Relaxed structures: Mn2CoAl

In Mn2CoAl, a fraction x of the Co atoms was replaced by Ni. Every composition used one cell of 16 atoms with 4 of these sites, and the atoms and the lattice relaxed.

Mn4CoNiAl2 (P-4m2), spin-polarized, relaxed in PBEsol (VASP) (doubtful):
{"group": "P-4m2", "cell": {"a": 4.013, "c": 5.661}, "sites": [["Al", "2g", 0, 0.5, 0.7505], ["Co", "1b", 0.5, 0.5, 0], ["Mn", "1a", 0, 0, 0], ["Mn", "1c", 0.5, 0.5, 0.5], ["Mn", "2g", 0, 0.5, 0.2467], ["Ni", "1d", 0, 0, 0.5]]}
